Relaxed structures: BaH2

A uniaxial stress strained BaH2 along [100]. Positive strain is tensile. The atoms and the rest of the lattice relaxed, so that the only stress is the imposed one.

BaH2 (Pnma), relaxed in optB88-vdW (SIESTA):
{"group": "Pnma", "cell": {"a": 6.792, "b": 4.151, "c": 7.854}, "sites": [["Ba", "4c", 0.2401, 0.75, 0.6126], ["H", "4c", 0.0286, 0.25, 0.8187], ["H", "4c", 0.1461, 0.25, 0.4287]]}

BaH2 (Pnma), -2.4% uniaxial strain along [100], relaxed in PBEsol (VASP):
{"group": "Pnma", "cell": {"a": 6.473, "b": 4.143, "c": 7.724}, "sites": [["Ba", "4c", 0.2414, 0.75, 0.6084], ["H", "4c", 0.0252, 0.25, 0.8066], ["H", "4c", 0.1561, 0.25, 0.4267]]}

BaH2 (Pnma), -2.4% uniaxial strain along [100], relaxed in optB88-vdW (SIESTA):
{"group": "Pnma", "cell": {"a": 6.63, "b": 4.175, "c": 7.89}, "sites": [["Ba", "4c", 0.242, 0.75, 0.6111], ["H", "4c", 0.028, 0.25, 0.8153], ["H", "4c", 0.1513, 0.25, 0.4282]]}

BaH2 (Pnma), -1.2% uniaxial strain along [100], relaxed in PBEsol (VASP):
{"group": "Pnma", "cell": {"a": 6.552, "b": 4.125, "c": 7.717}, "sites": [["Ba", "4c", 0.2406, 0.75, 0.61], ["H", "4c", 0.0263, 0.25, 0.8098], ["H", "4c", 0.1521, 0.25, 0.4274]]}

BaH2 (Pnma), -1.2% uniaxial strain along [100], relaxed in optB88-vdW (SIESTA):
{"group": "Pnma", "cell": {"a": 6.711, "b": 4.162, "c": 7.873}, "sites": [["Ba", "4c", 0.241, 0.75, 0.612], ["H", "4c", 0.0284, 0.25, 0.8172], ["H", "4c", 0.1485, 0.25, 0.4285]]}

BaH2 (Pnma), +1.2% uniaxial strain along [100], relaxed in PBEsol (VASP):
{"group": "Pnma", "cell": {"a": 6.712, "b": 4.097, "c": 7.687}, "sites": [["Ba", "4c", 0.2386, 0.75, 0.6121], ["H", "4c", 0.0275, 0.25, 0.8141], ["H", "4c", 0.1458, 0.25, 0.4284]]}

BaH2 (Pnma), +1.2% uniaxial strain along [100], relaxed in optB88-vdW (SIESTA):
{"group": "Pnma", "cell": {"a": 6.874, "b": 4.14, "c": 7.836}, "sites": [["Ba", "4c", 0.2391, 0.75, 0.6132], ["H", "4c", 0.029, 0.25, 0.8201], ["H", "4c", 0.1439, 0.25, 0.4289]]}

BaH2 (Pnma), +2.4% uniaxial strain along [100], relaxed in PBEsol (VASP):
{"group": "Pnma", "cell": {"a": 6.791, "b": 4.085, "c": 7.671}, "sites": [["Ba", "4c", 0.2377, 0.75, 0.6129], ["H", "4c", 0.0281, 0.25, 0.8158], ["H", "4c", 0.1432, 0.25, 0.4287]]}

BaH2 (Pnma), +2.4% uniaxial strain along [100], relaxed in optB88-vdW (SIESTA):
{"group": "Pnma", "cell": {"a": 6.956, "b": 4.131, "c": 7.817}, "sites": [["Ba", "4c", 0.2382, 0.75, 0.6138], ["H", "4c", 0.0294, 0.25, 0.8213], ["H", "4c", 0.142, 0.25, 0.4291]]}

BaH2 (Pnma), +2.4% uniaxial strain along [100], other dimensions held, relaxed in PBEsol (VASP):
{"group": "Pnma", "cell": {"a": 6.791, "b": 4.11, "c": 7.702}, "sites": [["Ba", "4c", 0.2377, 0.75, 0.6123], ["H", "4c", 0.0278, 0.25, 0.8158], ["H", "4c", 0.1441, 0.25, 0.4285]]}

BaH2 (Pnma), +2.4% uniaxial strain along [100], other dimensions held, relaxed in optB88-vdW (SIESTA):
{"group": "Pnma", "cell": {"a": 6.956, "b": 4.151, "c": 7.854}, "sites": [["Ba", "4c", 0.2383, 0.75, 0.6135], ["H", "4c", 0.0293, 0.25, 0.8215], ["H", "4c", 0.1425, 0.25, 0.429]]}
